Relaxed structures: HfZrO4

In HfZrO4 at 8 GPa, every Zr atom was replaced by V, Nb or Sn. Each began in the structure of HfZrO4, and the atoms and the lattice relaxed at 8 GPa within its symmetry.

HfZrO4 (Pmmn), at 8 GPa, relaxed in BLYP (SIESTA):
{"group": "Pmmn", "origin": 2, "cell": {"a": 3.611, "b": 3.612, "c": 10.465}, "sites": [["Hf", "2a", 0.25, 0.25, 0.1243], ["O", "2b", 0.25, 0.75, 0.0254], ["O", "2b", 0.25, 0.75, 0.2737], ["O", "2b", 0.25, 0.75, 0.5252], ["O", "2b", 0.25, 0.75, 0.7768], ["Zr", "2a", 0.25, 0.25, 0.6256]]}

HfVO4 (Pmmn), at 8 GPa, spin-polarized, relaxed in BLYP (SIESTA):
{"group": "Pmmn", "origin": 2, "cell": {"a": 3.447, "b": 3.512, "c": 10.306}, "sites": [["Hf", "2a", 0.25, 0.25, 0.8686], ["O", "2b", 0.25, 0.75, 0.0294], ["O", "2b", 0.25, 0.75, 0.2938], ["O", "2b", 0.25, 0.75, 0.5349], ["O", "2b", 0.25, 0.75, 0.7709], ["V", "2a", 0.25, 0.25, 0.3781]]}

HfNbO4 (Pmmn), at 8 GPa, relaxed in PBEsol (VASP):
{"group": "Pmmn", "origin": 2, "cell": {"a": 3.502, "b": 3.51, "c": 9.929}, "sites": [["Hf", "2a", 0.25, 0.25, 0.1269], ["Nb", "2a", 0.25, 0.25, 0.6236], ["O", "2b", 0.25, 0.75, 0.0187], ["O", "2b", 0.25, 0.75, 0.272], ["O", "2b", 0.25, 0.75, 0.5183], ["O", "2b", 0.25, 0.75, 0.7645]]}

HfNbO4 (Pmmn), at 8 GPa, relaxed in BLYP (SIESTA):
{"group": "Pmmn", "origin": 2, "cell": {"a": 3.582, "b": 3.587, "c": 10.323}, "sites": [["Hf", "2a", 0.25, 0.25, 0.8734], ["Nb", "2a", 0.25, 0.25, 0.3758], ["O", "2b", 0.25, 0.75, 0.0258], ["O", "2b", 0.25, 0.75, 0.2787], ["O", "2b", 0.25, 0.75, 0.5259], ["O", "2b", 0.25, 0.75, 0.7728]]}

HfSnO4 (Pmmn), at 8 GPa, relaxed in BLYP (SIESTA):
{"group": "Pmmn", "origin": 2, "cell": {"a": 3.587, "b": 3.637, "c": 10.699}, "sites": [["Hf", "2a", 0.25, 0.25, 0.1217], ["O", "2b", 0.25, 0.75, 0.0293], ["O", "2b", 0.25, 0.75, 0.2741], ["O", "2b", 0.25, 0.75, 0.5292], ["O", "2b", 0.25, 0.75, 0.7843], ["Sn", "2a", 0.25, 0.25, 0.626]]}
